Relaxed structures: InTl2GaSe4

Films of InTl2GaSe4 with (110) faces were cut to different thicknesses. Each has the bulk's composition, and bare surfaces. Indices refer to the conventional cell of the ordered crystal (P2/m). On the hexagonal axes of the simpler crystal in which In and Ga aren't told apart, (110) is of the type {10-10}. The in-plane lattice was held at the bulk's, and all atoms relaxed.

InTl2GaSe4 (P2/m), relaxed in PBEsol (GPAW):
{"group": "P2/m", "cell": {"a": 6.813, "b": 3.911, "c": 7.488, "beta": 90.01}, "sites": [["Ga", "1e", 0.5, 0.5, 0], ["In", "1a", 0, 0, 0], ["Se", "2m", 0.344, 0, 0.1941], ["Se", "2n", 0.1798, 0.5, 0.801], ["Tl", "1c", 0, 0, 0.5], ["Tl", "1h", 0.5, 0.5, 0.5]]}

The (110) surface of InTl2GaSe4 (P2/m), 6.8 Å film, relaxed in PBEsol (GPAW):
16
Lattice="7.4875 0.0148 0 -0.0172 7.8545 0 0 0 18.7465" pbc="T T F"
Se 1.169 3.514 6.327
Se 0.575 7.447 6.407
Tl 3.125 1.274 7.2
Tl 3.756 5.606 7.23
Ga 0.464 5.42 7.731
In 7.326 1.773 7.853
Se 6.028 4.185 8.717
Se 5.509 0.227 9.099
Se 1.99 5.658 9.648
Se 1.471 1.701 10.029
In 0.173 4.112 10.893
Ga 7.035 0.466 11.016
Tl 3.744 0.28 11.516
Tl 4.374 4.612 11.546
Se 6.907 6.293 12.339
Se 6.33 2.372 12.42

The (110) surface of InTl2GaSe4 (P2/m), 10.2 Å film, relaxed in PBEsol (GPAW):
24
Lattice="7.4875 0.0148 0 -0.0172 7.8545 0 0 0 22.1455" pbc="T T F"
Se 0.984 7.714 6.397
Se 1.286 4.006 6.526
Tl 3.472 5.983 7.318
Tl 3.401 1.936 7.395
In 0.027 1.936 7.788
Ga 0.131 5.87 7.876
Se 5.927 4.024 8.651
Se 6.004 7.786 8.937
Se 1.536 1.904 9.998
Se 1.502 5.939 9.961
In 0.008 3.914 11.073
Tl 3.752 3.921 11.073
Ga -0.001 7.841 11.073
Tl 3.743 7.849 11.073
Se 5.967 5.939 12.148
Se 6.001 1.904 12.185
Se 1.499 0.056 13.209
Se 1.576 3.819 13.494
Ga 7.372 1.972 14.27
In -0.011 5.892 14.357
Tl 4.031 1.86 14.827
Tl 4.102 5.907 14.75
Se 6.217 3.837 15.619
Se 6.519 0.129 15.748

The (110) surface of InTl2GaSe4 (P2/m), 13.6 Å film, relaxed in PBEsol (GPAW):
32
Lattice="7.4875 0.0148 0 -0.0172 7.8545 0 0 0 25.5446" pbc="T T F"
Tl 4.841 5.411 5.923
Se 0.59 6.578 6.165
Tl 3.23 0.583 6.251
Se 6.422 2.861 6.709
Se 2.838 3.387 6.808
Ga 0.759 4.372 7.364
In 7.026 0.515 7.716
Se 4.796 7.393 8.755
Tl 4.704 3.972 9.269
Se 0.293 5 9.639
Se 0.854 0.626 10.031
Ga 6.047 7.84 10.854
Tl 2.766 6.178 11.136
In 0.25 2.945 11.185
Se 5.365 2.101 11.8
Se 5.801 6.026 12.405
Se 1.706 3.774 13.139
Se 2.142 7.699 13.744
Tl 4.741 3.621 14.409
In 7.257 6.854 14.36
Ga 1.459 1.959 14.69
Se 6.67 1.319 15.514
Se 7.214 4.8 15.906
Tl 2.803 5.828 16.275
Se 2.71 2.406 16.789
In 0.498 1.43 17.828
Ga 6.748 5.427 18.18
Se 4.669 6.412 18.736
Se 1.084 6.939 18.835
Tl 4.294 1.362 19.293
Se 6.917 3.222 19.38
Tl 2.666 4.389 19.622

The (110) surface of InTl2GaSe4 (P2/m), 17.0 Å film, relaxed in PBEsol (GPAW):
40
Lattice="7.4875 0.0148 0 -0.0172 7.8545 0 0 0 28.9436" pbc="T T F"
Se 0.134 6.817 6.01
Se 1.211 2.889 6.108
Tl 3.535 1.081 6.285
Tl 3.153 5.316 7.02
Ga 7.38 4.709 7.171
In 7.169 1.097 7.529
Se 5.451 3.254 7.568
Se 4.83 7.798 8.936
Se 0.984 5.177 9.302
Se 0.911 1.052 9.883
Tl 3.718 2.732 10.076
Ga 6.376 7.857 10.847
In 0.112 3.534 11.108
Tl 2.923 6.666 11.093
Se 6.009 5.803 12.08
Se 5.803 1.954 12.234
Se 1.586 3.823 13.266
Se 1.424 0.104 13.502
Ga 0.02 1.944 14.472
Tl 3.764 1.951 14.472
In 0.012 5.871 14.472
Tl 3.755 5.878 14.472
Se 6.104 3.798 15.441
Se 5.942 0.079 15.677
Se 1.725 1.948 16.709
Se 1.502 5.954 16.864
In 7.416 0.368 17.836
Tl 4.588 5.09 17.851
Ga 1.134 3.9 18.096
Tl 3.81 1.17 18.868
Se 6.617 2.85 19.061
Se 6.527 6.58 19.641
Se 2.681 3.959 20.007
Se 2.077 0.648 21.376
In 0.359 2.805 21.414
Ga 0.131 7.048 21.773
Tl 4.357 6.44 21.924
Tl 3.993 2.821 22.658
Se 6.317 1.013 22.835
Se 7.377 4.94 22.934
